Relaxed structures: Cd7HgS6Se2

In Cd7HgS6Se2, one Se atom in 6 (next to 1 Cd and 3 Hg) was replaced by Sb or Te. All runs used one cell of 48 atoms, in which the atoms and the lattice relaxed.

Sb substituting for Se (next to 1 Cd and 3 Hg) in Cd7HgS6Se2 (P3m1), 1 in 6, relaxed in r2SCAN:
{"group": "P31m", "cell": {"a": 7.289, "c": 27.639}, "sites": [["Cd", "1a", 0, 0, 0.125], ["Cd", "1a", 0, 0, 0.3593], ["Cd", "1a", 0, 0, 0.6269], ["Cd", "1a", 0, 0, 0.8811], ["Cd", "2b", "1/3", "2/3", 0.1228], ["Cd", "2b", "1/3", "2/3", 0.3699], ["Cd", "2b", "1/3", "2/3", 0.6286], ["Cd", "2b", "1/3", "2/3", 0.8813], ["Cd", "3c", 0, 0.3324, 0.7494], ["Cd", "3c", 0, 0.3328, 0.0023], ["Cd", "3c", 0, 0.3372, 0.2448], ["Hg", "3c", 0, 0.3245, 0.5066], ["S", "1a", 0, 0, 0.2175], ["S", "1a", 0, 0, 0.7197], ["S", "1a", 0, 0, 0.9732], ["S", "2b", "1/3", "2/3", 0.2151], ["S", "2b", "1/3", "2/3", 0.7209], ["S", "2b", "1/3", "2/3", 0.9735], ["S", "3c", 0, 0.3319, 0.0946], ["S", "3c", 0, 0.3362, 0.5993], ["S", "3c", 0, 0.3408, 0.3371], ["Sb", "1a", 0, 0, 0.4602], ["Se", "2b", "1/3", "2/3", 0.4676], ["Se", "3c", 0, 0.3333, 0.8457]]}

Sb substituting for Se (next to 1 Cd and 3 Hg) in Cd7HgS6Se2 (P3m1), 1 in 6, relaxed in PBEsol:
{"group": "P31m", "cell": {"a": 7.218, "c": 27.417}, "sites": [["Cd", "1a", 0, 0, 0.1249], ["Cd", "1a", 0, 0, 0.3598], ["Cd", "1a", 0, 0, 0.6267], ["Cd", "1a", 0, 0, 0.8814], ["Cd", "2b", "1/3", "2/3", 0.1229], ["Cd", "2b", "1/3", "2/3", 0.3696], ["Cd", "2b", "1/3", "2/3", 0.6288], ["Cd", "2b", "1/3", "2/3", 0.8815], ["Cd", "3c", 0, 0.3321, 0.7494], ["Cd", "3c", 0, 0.3329, 0.0024], ["Cd", "3c", 0, 0.337, 0.2448], ["Hg", "3c", 0, 0.3272, 0.5067], ["S", "1a", 0, 0, 0.2174], ["S", "1a", 0, 0, 0.7195], ["S", "1a", 0, 0, 0.9733], ["S", "2b", "1/3", "2/3", 0.215], ["S", "2b", "1/3", "2/3", 0.721], ["S", "2b", "1/3", "2/3", 0.9734], ["S", "3c", 0, 0.332, 0.0946], ["S", "3c", 0, 0.3363, 0.5992], ["S", "3c", 0, 0.3403, 0.3371], ["Sb", "1a", 0, 0, 0.4604], ["Se", "2b", "1/3", "2/3", 0.4673], ["Se", "3c", 0, 0.3332, 0.8456]]}

Sb substituting for Se (next to 1 Cd and 3 Hg) in Cd7HgS6Se2 (P3m1), 1 in 6, relaxed in HSE06:
{"group": "P31m", "cell": {"a": 7.297, "c": 27.672}, "sites": [["Cd", "1a", 0, 0, 0.1247], ["Cd", "1a", 0, 0, 0.361], ["Cd", "1a", 0, 0, 0.6268], ["Cd", "1a", 0, 0, 0.8811], ["Cd", "2b", "1/3", "2/3", 0.1231], ["Cd", "2b", "1/3", "2/3", 0.3694], ["Cd", "2b", "1/3", "2/3", 0.6285], ["Cd", "2b", "1/3", "2/3", 0.8811], ["Cd", "3c", 0, 0.3323, 0.7494], ["Cd", "3c", 0, 0.333, 0.0023], ["Cd", "3c", 0, 0.3365, 0.2449], ["Hg", "3c", 0, 0.3281, 0.5064], ["S", "1a", 0, 0, 0.2172], ["S", "1a", 0, 0, 0.7196], ["S", "1a", 0, 0, 0.9732], ["S", "2b", "1/3", "2/3", 0.2153], ["S", "2b", "1/3", "2/3", 0.7208], ["S", "2b", "1/3", "2/3", 0.9733], ["S", "3c", 0, 0.3323, 0.0946], ["S", "3c", 0, 0.3361, 0.599], ["S", "3c", 0, 0.3397, 0.3373], ["Sb", "1a", 0, 0, 0.4615], ["Se", "2b", "1/3", "2/3", 0.4676], ["Se", "3c", 0, 0.3332, 0.8457]]}

Te substituting for Se (next to 1 Cd and 3 Hg) in Cd7HgS6Se2 (P3m1), 1 in 6, relaxed in r2SCAN:
{"group": "P31m", "cell": {"a": 7.311, "c": 27.51}, "sites": [["Cd", "1a", 0, 0, 0.1243], ["Cd", "1a", 0, 0, 0.3627], ["Cd", "1a", 0, 0, 0.6258], ["Cd", "1a", 0, 0, 0.8811], ["Cd", "2b", "1/3", "2/3", 0.1233], ["Cd", "2b", "1/3", "2/3", 0.3685], ["Cd", "2b", "1/3", "2/3", 0.6281], ["Cd", "2b", "1/3", "2/3", 0.8808], ["Cd", "3c", 0, 0.332, 0.7489], ["Cd", "3c", 0, 0.3332, 0.0022], ["Cd", "3c", 0, 0.3352, 0.2451], ["Hg", "3c", 0, 0.3458, 0.5061], ["S", "1a", 0, 0, 0.2172], ["S", "1a", 0, 0, 0.7191], ["S", "1a", 0, 0, 0.9736], ["S", "2b", "1/3", "2/3", 0.216], ["S", "2b", "1/3", "2/3", 0.7208], ["S", "2b", "1/3", "2/3", 0.9735], ["S", "3c", 0, 0.3327, 0.095], ["S", "3c", 0, 0.3359, 0.599], ["S", "3c", 0, 0.337, 0.3379], ["Se", "2b", "1/3", "2/3", 0.4657], ["Se", "3c", 0, 0.333, 0.8456], ["Te", "1a", 0, 0, 0.4653]]}

Te substituting for Se (next to 1 Cd and 3 Hg) in Cd7HgS6Se2 (P3m1), 1 in 6, relaxed in PBEsol:
{"group": "P31m", "cell": {"a": 7.241, "c": 27.292}, "sites": [["Cd", "1a", 0, 0, 0.1243], ["Cd", "1a", 0, 0, 0.3626], ["Cd", "1a", 0, 0, 0.6259], ["Cd", "1a", 0, 0, 0.8813], ["Cd", "2b", "1/3", "2/3", 0.1233], ["Cd", "2b", "1/3", "2/3", 0.3683], ["Cd", "2b", "1/3", "2/3", 0.6282], ["Cd", "2b", "1/3", "2/3", 0.8811], ["Cd", "3c", 0, 0.3319, 0.7489], ["Cd", "3c", 0, 0.3333, 0.0023], ["Cd", "3c", 0, 0.3352, 0.245], ["Hg", "3c", 0, 0.3459, 0.5063], ["S", "1a", 0, 0, 0.2172], ["S", "1a", 0, 0, 0.7191], ["S", "1a", 0, 0, 0.9736], ["S", "2b", "1/3", "2/3", 0.216], ["S", "2b", "1/3", "2/3", 0.7207], ["S", "2b", "1/3", "2/3", 0.9736], ["S", "3c", 0, 0.3327, 0.095], ["S", "3c", 0, 0.3358, 0.5988], ["S", "3c", 0, 0.3369, 0.3378], ["Se", "2b", "1/3", "2/3", 0.4656], ["Se", "3c", 0, 0.333, 0.8456], ["Te", "1a", 0, 0, 0.465]]}

Te substituting for Se (next to 1 Cd and 3 Hg) in Cd7HgS6Se2 (P3m1), 1 in 6, relaxed in HSE06:
{"group": "P31m", "cell": {"a": 7.321, "c": 27.535}, "sites": [["Cd", "1a", 0, 0, 0.1243], ["Cd", "1a", 0, 0, 0.3633], ["Cd", "1a", 0, 0, 0.6257], ["Cd", "1a", 0, 0, 0.8809], ["Cd", "2b", "1/3", "2/3", 0.1235], ["Cd", "2b", "1/3", "2/3", 0.3688], ["Cd", "2b", "1/3", "2/3", 0.6278], ["Cd", "2b", "1/3", "2/3", 0.8807], ["Cd", "3c", 0, 0.3321, 0.7487], ["Cd", "3c", 0, 0.3333, 0.0022], ["Cd", "3c", 0, 0.3351, 0.2453], ["Hg", "3c", 0, 0.3457, 0.5058], ["S", "1a", 0, 0, 0.2173], ["S", "1a", 0, 0, 0.719], ["S", "1a", 0, 0, 0.9735], ["S", "2b", "1/3", "2/3", 0.2163], ["S", "2b", "1/3", "2/3", 0.7205], ["S", "2b", "1/3", "2/3", 0.9734], ["S", "3c", 0, 0.3328, 0.095], ["S", "3c", 0, 0.3358, 0.5985], ["S", "3c", 0, 0.3367, 0.3382], ["Se", "2b", "1/3", "2/3", 0.4662], ["Se", "3c", 0, 0.333, 0.8456], ["Te", "1a", 0, 0, 0.4658]]}
